Relaxed structures: SnGeSiN4

One point defect at a time was put into SnGeSiN4: N vacancy (site 3 of 8); Sn vacancy (site 1 of 2). The perfect cell has 28 atoms. Its lattice was held, and the atoms relaxed.

SnGeSiN4 (Pm), relaxed in PBE:
{"group": "Pm", "cell": {"a": 8.043, "b": 3.152, "c": 8.177, "beta": 117.75}, "sites": [["Ge", "1a", 0.8401, 0, 0.2357], ["Ge", "1b", 0.2419, 0.5, 0.4127], ["N", "1a", 0.0525, 0, 0.7407], ["N", "1a", 0.2943, 0, 0.3139], ["N", "1a", 0.6459, 0, 0.2958], ["N", "1a", 0.7386, 0, 0.9845], ["N", "1b", 0.309, 0.5, 0.6684], ["N", "1b", 0.335, 0.5, 0.0308], ["N", "1b", 0.6348, 0.5, 0.6173], ["N", "1b", 0.9789, 0.5, 0.328], ["Si", "1a", 0.402, 0, 0.1662], ["Si", "1b", 0.1749, 0.5, 0.7867], ["Sn", "1a", 0.7631, 0, 0.5784], ["Sn", "1b", 0.589, 0.5, 0.8408]]}

A neutral N vacancy (site 3 of 8) in SnGeSiN4 (Pm), 28-atom cell, relaxed in PBE:
27
Lattice="0 -6.3046 0 8.1744 0 0.1976 -3.9163 3.1523 7.0251" pbc="T T T"
N 5.389 -3.152 0.265
N 5.39 0 0.292
Ge 5.627 -4.723 1.268
Ge 5.627 -1.582 1.268
Sn 2.535 -4.717 1.749
Sn 2.535 -1.588 1.749
N -0.883 -4.717 1.818
N -0.883 -1.587 1.818
N 4.393 -4.725 2.646
N 4.393 -1.579 2.646
N 1.716 -3.152 2.695
N 1.724 0 2.65
Sn -0.302 -3.152 2.929
Sn -0.281 0 2.875
Si 4.48 -1.638 4.385
Si 4.48 1.638 4.385
N -0.02 -3.152 4.934
N 5.314 -3.152 4.874
N -0.016 0 4.885
N 2.848 -1.582 5.105
N 2.848 1.582 5.105
Ge 1.808 -3.152 5.447
Ge 1.836 0 5.417
Si -1.511 -3.152 5.843
Si -1.497 0 5.808
N -1.628 -1.56 6.699
N -1.628 1.56 6.699

A neutral Sn vacancy (site 1 of 2) in SnGeSiN4 (Pm), 28-atom cell, spin-polarized, relaxed in PBE:
27
Lattice="0 -6.3046 0 8.1744 0 0.1976 -3.9163 3.1523 7.0251" pbc="T T T"
N 5.364 -3.156 0.395
N 5.364 0.003 0.395
Ge 5.388 -4.728 1.417
Ge 5.697 -1.576 1.367
Sn 2.631 -1.576 1.622
N -0.781 -1.576 1.826
N -1.188 -4.728 2.159
N 1.92 -3.4 2.253
N 1.92 0.248 2.253
N 4.41 -1.576 2.688
N 4.143 -4.728 2.792
Sn -0.053 -3.191 2.788
Sn -0.053 0.038 2.788
Si 4.422 -1.576 4.435
Si 4.357 1.576 4.52
N 0.035 -3.153 4.84
N 0.035 0.001 4.84
N 5.196 -3.158 4.957
N 5.196 0.006 4.957
N 2.737 -1.576 5.056
N 2.748 1.576 5.248
Ge 1.767 -3.144 5.572
Ge 1.767 -0.008 5.572
Si -1.485 -3.148 5.755
Si -1.485 -0.005 5.755
N -1.448 -1.576 6.519
N -1.507 1.576 6.6
